Relaxed structures: MgS

Films of MgS with (10-10) faces were cut to different thicknesses. Each has the bulk's composition, and bare surfaces. The in-plane lattice was held at the bulk's, and all atoms relaxed.

The (10-10) surface of MgS (P63mc), 7.0 Å film, relaxed in PBE (Quantum ESPRESSO):
24
Lattice="4.0354 0 0 0 19.6594 0 0 0 18.82" pbc="T T F"
S 0 8.512 4.862
S 0 13.164 5.244
Mg 0 10.781 5.654
Mg 2.018 8.3 6.105
Mg 2.018 13.235 6.486
S 2.018 10.68 7.251
S 2.018 0.317 8.322
S 2.018 7.096 8.349
Mg 0 5.924 8.864
Mg 0 12.05 9.048
S 2.018 13.596 8.971
Mg 0 19.216 9.359
Mg 2.018 9.387 9.461
Mg 2.018 2.22 9.772
S 0 3.766 9.849
Mg 2.018 15.754 9.956
S 0 10.147 10.498
S 0 16.925 10.471
S 0 0.85 11.569
Mg 0 3.405 12.334
Mg 0 18.129 12.715
Mg 2.018 0.952 13.166
S 2.018 3.335 13.576
S 2.018 18.342 13.958

The (10-10) surface of MgS (P63mc), 10.5 Å film, relaxed in PBE (Quantum ESPRESSO):
36
Lattice="4.0354 0 0 0 19.6594 0 0 0 22.312" pbc="T T F"
S 0 10.708 6.092
S 0 3.655 6.27
Mg 0 5.909 6.548
Mg 2.018 9.607 6.774
S 2.018 7.232 7.22
S 2.018 17.387 7.839
Mg 0 11.983 8.048
Mg 2.018 0.013 8.301
Mg 0 3.414 8.567
S 0 14.162 9.017
Mg 0 16.711 8.959
S 0 0.988 9.251
S 2.018 10.979 9.492
Mg 2.018 6.723 9.668
S 2.018 4.287 9.775
Mg 2.018 13.52 10.243
S 0 7.565 10.839
Mg 0 9.975 10.781
Mg 0 0.145 11.531
S 0 17.394 11.473
Mg 2.018 3.691 12.069
S 2.018 14.117 12.537
Mg 2.018 16.552 12.644
S 2.018 1.15 12.82
S 0 10.818 13.061
S 0 4.332 13.295
Mg 0 6.881 13.353
Mg 0 13.243 13.745
Mg 2.018 9.842 14.011
Mg 0 2.154 14.264
S 2.018 7.558 14.473
S 2.018 17.062 15.092
Mg 2.018 19.437 15.538
Mg 0 15.739 15.764
S 0 13.485 16.042
S 0 0.878 16.22
